Relaxed structures: Pd2SiO4

In Pd2SiO4, every Pd atom was replaced by Mn, Fe, Cu or Pt. Each began in the structure of Pd2SiO4, and the atoms and the lattice relaxed within its symmetry.

Cu2SiO4 (Fd-3m), spin-polarized, unstable to distortion according to a learned potential, relaxed in PBEsol (VASP):
{"group": "Fd-3m", "origin": 2, "cell": {"a": 8.103}, "sites": [["Cu", "16c", 0, 0, 0], ["O", "32e", 0.0063, 0.0063, 0.7437], ["Si", "8b", 0.125, 0.125, 0.625]]}

Fe2SiO4 (Fd-3m), held on the lattice of Pd2SiO4, spin-polarized, relaxed in PBEsol (VASP):
{"group": "Fd-3m", "origin": 2, "cell": {"a": 8.473}, "sites": [["Fe", "16c", 0, 0, 0], ["O", "32e", 0.0095, 0.0095, 0.7405], ["Si", "8b", 0.125, 0.125, 0.625]]}
